Relaxed structures: MoSi3C4

In MoSi3C4, one Si atom in 12 (site 5 of 6) was replaced by P or Ga. All runs used one cell of 32 atoms, in which the atoms and the lattice relaxed.

P substituting for Si (site 5 of 6) in MoSi3C4 (Cm), 1 in 12, relaxed in PBE:
32
Lattice="0.0008 6.2853 -0.0012 5.5087 -3.1419 0.0015 -1.5249 -1.5694 -10.31" pbc="T T T"
C 1.362 -3.139 -10.27
C 1.363 0 -10.27
C -1.397 -1.569 -10.174
C -1.394 1.571 -10.215
Si 2.26 -1.571 -9.676
Si -0.449 0.012 -9.651
Si 2.244 1.574 -9.682
Si -0.449 3.133 -9.654
C 2.28 -1.569 -7.752
C -0.434 0.04 -7.709
C 2.232 1.573 -7.738
C -0.435 3.106 -7.709
Si 3.205 -3.121 -7.13
Si 0.481 -1.569 -7.067
Si 3.206 -0.018 -7.128
P 0.456 1.573 -7.073
C 3.183 0.023 -5.261
C 0.513 1.573 -5.264
C 3.184 3.126 -5.267
C 0.531 4.717 -5.189
Si 1.39 0.004 -4.587
Si 1.391 3.142 -4.597
Mo 4.001 -1.57 -4.358
Mo 4.075 1.576 -4.368
C 1.613 0.017 -2.72
C 1.616 3.125 -2.736
C 4.724 -1.573 -2.37
C 4.743 1.575 -2.36
Mo 2.701 -1.573 -2.185
Mo 2.726 1.572 -2.175
Si -0.003 0.005 -1.767
Si -0.001 3.137 -1.787

Ga substituting for Si (site 5 of 6) in MoSi3C4 (Cm), 1 in 12, relaxed in PBE:
32
Lattice="0.0003 6.3105 0.0008 5.5543 -3.155 0.0029 -1.5419 -1.579 -10.3368" pbc="T T T"
C 1.351 -3.157 -10.276
C -1.429 -1.579 -10.287
C 1.367 0 -10.327
C -1.428 1.577 -10.244
Si 2.274 -1.566 -9.676
Si -0.484 -0.013 -9.67
Si 2.286 1.564 -9.674
Si -0.507 3.166 -9.647
C 2.284 -1.578 -7.764
C -0.512 -0.07 -7.787
C 2.355 1.576 -7.789
C -0.518 3.223 -7.774
Si 3.244 -3.176 -7.218
Si 0.421 -1.578 -7.153
Si 3.24 0.019 -7.211
Ga 0.435 1.576 -7.129
C 3.212 -0.019 -5.283
C 3.212 3.174 -5.282
C 0.523 4.732 -5.196
C 0.516 1.578 -5.025
Si 1.429 -0.02 -4.577
Si 1.43 3.175 -4.569
Mo 4.147 -1.577 -4.378
Mo 4.115 1.577 -4.435
C 1.656 -0.035 -2.695
C 1.655 3.187 -2.681
C 4.727 -1.573 -2.361
C 4.765 1.574 -2.415
Mo 2.765 1.574 -2.208
Mo 2.721 -1.576 -2.039
Si -0.004 -0.006 -1.8
Si -0.003 3.161 -1.775
